Relaxed structures: GaAl5N6

Biaxial strain was applied to GaAl5N6 in the (11-20) plane. Positive strain is tensile. Indices refer to the conventional cell of the ordered crystal (P31m). On the hexagonal axes of the simpler crystal in which Al and Ga aren't told apart, (11-20) is of the type {10-10}. The atoms and the rest of the lattice relaxed, so that the only stress is the imposed one.

GaAl5N6 (P31m), relaxed in PBE (VASP):
{"group": "P31m", "cell": {"a": 5.442, "c": 5.061}, "sites": [["Al", "2b", "1/3", "2/3", 0.4998], ["Al", "3c", 0, 0.3357, 0.0004], ["Ga", "1a", 0, 0, 0.4996], ["N", "1a", 0, 0, 0.1078], ["N", "2b", "1/3", "2/3", 0.1217], ["N", "3c", 0, 0.3426, 0.6228]]}

GaAl5N6 (P31m), -2% biaxial strain in the (11-20) plane, relaxed in PBE (VASP):
{"group": "Cm", "cell": {"a": 5.51, "b": 9.237, "c": 4.96, "beta": 90.01}, "sites": [["Al", "2a", 0.1653, 0.5, 0.0021], ["Al", "4b", 0.1687, 0.1678, 0.0021], ["Al", "4b", 0.4991, 0.1668, 0.5014], ["Ga", "2a", 0.4986, 0.5, 0.5013], ["N", "2a", 0.1606, 0.5, 0.6212], ["N", "2a", 0.4969, 0.5, 0.1062], ["N", "4b", 0.1744, 0.1713, 0.6211], ["N", "4b", 0.497, 0.1667, 0.1201]]}

GaAl5N6 (P31m), -1% biaxial strain in the (11-20) plane, relaxed in PBE (VASP):
{"group": "Cm", "cell": {"a": 5.475, "b": 9.331, "c": 5.011, "beta": 90.01}, "sites": [["Al", "2a", 0.1648, 0.5, 0.0012], ["Al", "4b", 0.1682, 0.1678, 0.0012], ["Al", "4b", 0.4996, 0.1667, 0.5006], ["Ga", "2a", 0.4994, 0.5, 0.5004], ["N", "2a", 0.159, 0.5, 0.622], ["N", "2a", 0.4984, 0.5, 0.1071], ["N", "4b", 0.1729, 0.1713, 0.622], ["N", "4b", 0.4985, 0.1667, 0.121]]}

GaAl5N6 (P31m), +1% biaxial strain in the (11-20) plane, relaxed in PBE (VASP):
{"group": "Cm", "cell": {"a": 5.41, "b": 9.52, "c": 5.112, "beta": 90.01}, "sites": [["Al", "2a", 0.3361, 0, 0.9997], ["Al", "4b", 0.3325, 0.3322, 0.9997], ["Al", "4b", 0.4996, 0.1666, 0.4992], ["Ga", "2a", 0.4994, 0.5, 0.4988], ["N", "2a", 0.3442, 0, 0.6234], ["N", "2a", 0.4985, 0.5, 0.1084], ["N", "4b", 0.3302, 0.3287, 0.6235], ["N", "4b", 0.4985, 0.1666, 0.1224]]}

GaAl5N6 (P31m), +2% biaxial strain in the (11-20) plane, relaxed in PBE (VASP):
{"group": "Cm", "cell": {"a": 5.38, "b": 9.614, "c": 5.163, "beta": 90.01}, "sites": [["Al", "2a", 0.3364, 0, 0.9992], ["Al", "4b", 0.3329, 0.3322, 0.9991], ["Al", "4b", 0.4993, 0.1666, 0.4987], ["Ga", "2a", 0.4989, 0.5, 0.4982], ["N", "2a", 0.3458, 0, 0.6239], ["N", "2a", 0.497, 0.5, 0.1088], ["N", "4b", 0.3317, 0.3286, 0.6241], ["N", "4b", 0.4971, 0.1666, 0.123]]}

GaAl5N6 (P31m), +2% biaxial strain in the (11-20) plane, other dimensions held, relaxed in PBE (VASP):
{"group": "Cm", "cell": {"a": 5.442, "b": 9.614, "c": 5.163, "beta": 90.0}, "sites": [["Al", "2a", 0.3361, 0, 0.0004], ["Al", "4b", 0.3326, 0.3322, 0.0005], ["Al", "4b", 0.4996, 0.1666, 0.5009], ["Ga", "2a", 0.4994, 0.5, 0.5012], ["N", "2a", 0.3446, 0, 0.3765], ["N", "2a", 0.4982, 0.5, 0.8915], ["N", "4b", 0.3304, 0.3286, 0.3764], ["N", "4b", 0.4982, 0.1666, 0.8775]]}
